Na9SbP2 (Immm)

This crystal was derived from Na3As (Fm-3m) by replacing As by P, then replacing 33.3% of the P by Sb in an ordered pattern.

How was it computed?
The geometry is from PBEsol (VASP, 370 eV cutoff) under symmetry constraints. Single-point runs followed with the hybrid PBE0@PBE (GPAW) and r2SCAN (VASP). Values from the machine-learned potential PET-MAD-S 1.6 follow a separate relaxation.

Computing times, on virtual CPUs of a shared server
Method | k-points | One run
PBEsol (VASP) | 5×5×5 | not given
r2SCAN (VASP) | 5×5×5 | not given
PBE0@PBE (GPAW) | 3×3×3 | 5.3 min on 4 CPUs
PET-MAD-S 1.6 | n/a | under 1 s on 1 CPU
One run is the wall time to compute the 12-atom cell from scratch, at fixed geometry with those k-points, plus any analysis of its bands, orbitals and charges, which differs between methods.

The formation energy's elemental references include orthorhombic P.

Where are the atoms?
Orthorhombic, Immm (No. 71), with a = 5.034 Å, b = 7.081 Å, c = 15.071 Å
Na 4h (0, 0.226, 1/2), 8l (0, 0.261, 0.1759), 4j (1/2, 0, 0.1531), 2d (0, 1/2, 0)
Sb 2a (0, 0, 0)
P 4i (0, 0, 0.3337)

What does the calculation predict?
Band gap (eV): PBEsol gives 0.55, PBE0@PBE gives 1.76, r2SCAN gives 1.23
Formation energy (eV/atom): PBEsol gives −0.316, PET-MAD-S 1.6 gives −0.458
Volume per atom (Å³): PBEsol gives 22.39, PET-MAD-S 1.6 gives 22.39
Bulk modulus (GPa): PET-MAD-S 1.6 gives 25
Harmonic-mean electron mass (m_e): PBEsol gives 0.069, r2SCAN gives 0.128
Harmonic-mean hole mass (m_e): r2SCAN gives 0.35

In PBEsol the gap is direct in this ordered cell; the valence edge is mainly P p and Sb p; the conduction edge is mainly Na s and P s.

What is known of its stability?
At 0 K, PBEsol finds it unstable, with imaginary vibration at the zone centre (down to 74i cm⁻¹), though local-orbital revPBE+D3 in the program SIESTA finds no imaginary vibration at the zone centre.